Computed properties of W2Sn2Se7Te (P3m1)

This crystal was modelled from W2Mo2Se7Te (P3m1; itself made from WSe2 by substitution) by replacing Mo by Sn.

How was it computed?
We optimised the atoms and lattice with plane-wave rev-vdW-DF2 in VASP, keeping the symmetry. We then ran r2SCAN+rVV10 (VASP) on the result.

Computing times, on virtual CPUs of a shared server
Method | k-points | One run
rev-vdW-DF2 (VASP) | 11×11×1 | 4 min on 6 CPUs
r2SCAN+rVV10 (VASP) | 11×11×1 | 28 min on 2 CPUs
One run is the wall time to compute the 12-atom cell from scratch, at fixed geometry with those k-points, plus any analysis of its bands, orbitals and charges, which differs between methods.

The density of states is a broadened average over interpolated bands, and can be 20% or more from the value at the Fermi level itself.

Where are the atoms?
The crystal is trigonal, P3m1 (No. 156), with a = 3.561 Å, c = 25.851 Å. Its sites are Se 1b (1/3, 2/3, 0.5600), 1a (0, 0, 0.8149), 1b (1/3, 2/3, 0.6981), 1a (0, 0, 0.9387), 1b (1/3, 2/3, 0.0544), 1a (0, 0, 0.3065), 1b (1/3, 2/3, 0.1926); Sn 1a (0, 0, 0.6292), 1a (0, 0, 0.1235); Te 1a (0, 0, 0.4382); W 1b (1/3, 2/3, 0.8768), 1b (1/3, 2/3, 0.3673).

What does the calculation predict?
Property | Method and value
Formation energy (eV/atom) | rev-vdW-DF2 gives −0.167
Volume per atom (Å³) | rev-vdW-DF2 gives 23.66
Density of states within 0.4 eV of E_F (states/eV per atom) | rev-vdW-DF2 gives 0.30, r2SCAN+rVV10 gives 0.23

It has no band gap in rev-vdW-DF2, and the states at the Fermi level are mainly Se p.